Relaxed structures: BaCa2S3

In BaCa2S3, one S atom in 12 (next to 6 Ca) was replaced by As or Br. All runs used one cell of 24 atoms, in which the atoms and the lattice relaxed.

As substituting for S (next to 6 Ca) in BaCa2S3 (P-3m1), 1 in 12, spin-polarized, relaxed in PBEsol (VASP):
{"group": "P-3m1", "cell": {"a": 8.394, "c": 10.159}, "sites": [["As", "1b", 0, 0, 0.5], ["Ba", "1a", 0, 0, 0], ["Ba", "3e", 0, 0.5, 0], ["Ca", "2d", "1/3", "2/3", 0.3453], ["Ca", "6i", 0.1714, 0.3428, 0.6543], ["S", "2d", "1/3", "2/3", 0.8098], ["S", "3f", 0, 0.5, 0.5], ["S", "6i", 0.1664, 0.3328, 0.1928]]}

Br substituting for S (next to 6 Ca) in BaCa2S3 (P-3m1), 1 in 12, relaxed in PBEsol (VASP):
{"group": "P-3m1", "cell": {"a": 8.289, "c": 10.315}, "sites": [["Ba", "1a", 0, 0, 0], ["Ba", "3e", 0, 0.5, 0], ["Br", "1b", 0, 0, 0.5], ["Ca", "2d", "1/3", "2/3", 0.3438], ["Ca", "6i", 0.1741, 0.3482, 0.6634], ["S", "2d", "1/3", "2/3", 0.8107], ["S", "3f", 0, 0.5, 0.5], ["S", "6i", 0.1656, 0.3312, 0.1962]]}
